Relaxed structures: PdSn

Films of PdSn with (110) faces were cut to different thicknesses. Each has the bulk's composition, and bare surfaces. The in-plane lattice was held at the bulk's, and all atoms relaxed.

The (110) surface of PdSn (Pnma), 5.0 Å film, relaxed in r2SCAN:
12
Lattice="7.2813 0 0 0 6.4829 0 0 0 17.5599" pbc="T T F"
Sn 2.338 3.544 6.955
Pd 0.185 5.174 7.404
Sn 4.922 6.206 7.419
Sn 6.513 2.653 7.616
Pd 1.444 1.186 8.061
Pd 4.071 2.1 8.63
Pd 2.763 5.341 8.929
Pd 5.39 4.427 9.498
Sn 0.321 5.894 9.944
Sn 1.912 2.965 10.14
Pd 6.65 1.932 10.156
Sn 4.496 0.302 10.605

The (110) surface of PdSn (Pnma), 5.0 Å film, relaxed in PBEsol:
12
Lattice="7.28 0 0 0 6.2884 0 0 0 17.5599" pbc="T T F"
Sn 2.353 3.47 6.941
Pd 0.182 5.037 7.402
Sn 4.909 5.982 7.403
Sn 6.504 2.555 7.61
Pd 1.453 1.146 8.031
Pd 4.058 2.047 8.603
Pd 2.775 5.191 8.957
Pd 5.38 4.29 9.529
Sn 0.329 5.699 9.95
Pd 6.651 1.893 10.158
Sn 1.924 2.838 10.157
Sn 4.48 0.326 10.619

The (110) surface of PdSn (Pnma), 6.6 Å film, relaxed in r2SCAN:
16
Lattice="7.2813 0 0 0 6.4829 0 0 0 19.2154" pbc="T T F"
Sn 5.351 6.224 6.642
Pd 0.391 5.121 7.312
Pd 4.383 2.056 7.472
Sn 6.94 2.583 7.719
Sn 2.605 3.915 8.082
Pd 1.772 1.301 8.726
Pd 5.205 4.444 8.804
Sn 4.228 0.453 9.5
Sn 0.031 6.03 9.715
Pd 6.334 2.039 10.411
Pd 2.487 5.181 10.49
Sn 1.654 2.568 11.134
Sn 4.6 3.9 11.497
Pd 7.157 4.427 11.744
Pd 3.867 1.362 11.904
Sn 6.188 0.259 12.574

The (110) surface of PdSn (Pnma), 6.6 Å film, relaxed in PBEsol:
16
Lattice="7.28 0 0 0 6.2884 0 0 0 19.2154" pbc="T T F"
Sn 5.296 5.936 6.634
Pd 0.411 5.046 7.328
Pd 4.361 2.008 7.389
Sn 6.944 2.475 7.675
Sn 2.608 3.851 8.151
Pd 1.78 1.183 8.626
Pd 5.226 4.268 8.833
Sn 4.242 0.467 9.459
Sn 0.015 5.822 9.756
Pd 6.312 2.021 10.383
Pd 2.477 5.105 10.589
Sn 1.65 2.437 11.064
Sn 4.593 3.814 11.54
Pd 7.176 4.28 11.827
Pd 3.846 1.242 11.887
Sn 6.241 0.352 12.581

The (110) surface of PdSn (Pnma), 8.3 Å film, relaxed in r2SCAN:
20
Lattice="7.2813 0 0 0 6.4829 0 0 0 20.8709" pbc="T T F"
Sn 5.523 6.07 6.666
Pd 4.548 1.982 7.301
Pd 0.572 5.16 7.62
Sn 7.051 2.58 7.752
Sn 2.803 3.825 7.959
Pd 1.808 1.192 8.74
Pd 5.323 4.422 8.854
Sn 4.349 0.546 9.448
Sn 0.018 6.03 10.005
Pd 2.599 5.264 10.328
Pd 6.365 2.022 10.543
Sn 1.664 2.788 10.866
Sn 4.614 3.787 11.423
Pd 3.64 1.18 12.017
Pd 7.156 4.434 12.131
Sn 6.16 0.583 12.912
Sn 1.912 5.821 13.118
Pd 1.11 1.918 13.251
Pd 4.416 5.224 13.57
Sn 3.44 2.829 14.205

The (110) surface of PdSn (Pnma), 8.3 Å film, relaxed in PBEsol:
20
Lattice="7.28 0 0 0 6.2884 0 0 0 20.8709" pbc="T T F"
Sn 5.425 5.745 6.627
Pd 4.538 1.938 7.2
Pd 0.513 5.051 7.691
Sn 7.036 2.439 7.796
Sn 2.808 3.808 7.807
Pd 1.887 1.132 8.619
Pd 5.325 4.265 8.929
Sn 4.419 0.597 9.4
Sn 0.038 5.846 10.107
Pd 2.624 5.136 10.222
Pd 6.338 1.992 10.649
Sn 1.643 2.702 10.764
Sn 4.542 3.741 11.471
Pd 3.637 1.121 11.942
Pd 7.075 4.276 12.252
Sn 6.154 0.664 13.064
Sn 1.925 5.583 13.075
Pd 1.169 1.907 13.18
Pd 4.424 5.082 13.671
Sn 3.537 2.601 14.244

The (110) surface of PdSn (Pnma), 9.9 Å film, relaxed in r2SCAN:
24
Lattice="7.2813 0 0 0 6.4829 0 0 0 22.5265" pbc="T T F"
Sn 5.479 6.131 6.683
Pd 4.514 2.043 7.394
Pd 0.565 5.146 7.408
Sn 7.053 2.6 7.718
Sn 2.797 3.917 8.049
Pd 1.831 1.271 8.765
Pd 5.363 4.436 8.934
Sn 4.347 0.519 9.471
Sn 0.11 6.004 9.825
Pd 6.42 2.027 10.465
Pd 2.642 5.241 10.474
Sn 1.716 2.713 11
Sn 4.671 3.77 11.526
Pd 3.745 1.242 12.053
Pd 7.249 4.456 12.062
Sn 6.277 0.479 12.702
Sn 2.04 5.964 13.055
Pd 1.024 2.047 13.592
Pd 4.556 5.212 13.762
Sn 3.59 2.566 14.477
Sn 6.615 3.883 14.808
Pd 5.822 1.337 15.119
Pd 1.873 4.44 15.132
Sn 0.908 0.352 15.843

The (110) surface of PdSn (Pnma), 9.9 Å film, relaxed in PBEsol:
24
Lattice="7.28 0 0 0 6.2884 0 0 0 22.5265" pbc="T T F"
Sn 5.284 5.81 6.705
Pd 4.466 2.005 7.363
Pd 0.468 5.044 7.369
Sn 7.016 2.474 7.737
Sn 2.766 3.918 7.954
Pd 1.874 1.174 8.622
Pd 5.33 4.266 9.028
Sn 4.375 0.575 9.504
Sn 0.113 5.828 9.805
Pd 2.654 5.106 10.437
Pd 6.417 2.001 10.516
Sn 1.75 2.582 10.889
Sn 4.636 3.706 11.637
Pd 7.249 4.287 12.01
Pd 3.732 1.183 12.089
Sn 6.273 0.461 12.721
Sn 2.011 5.713 13.023
Pd 1.056 2.022 13.499
Pd 4.512 5.115 13.905
Sn 3.62 2.371 14.573
Sn 6.65 3.815 14.79
Pd 5.918 1.244 15.157
Pd 1.92 4.284 15.163
Sn 1.102 0.478 15.822
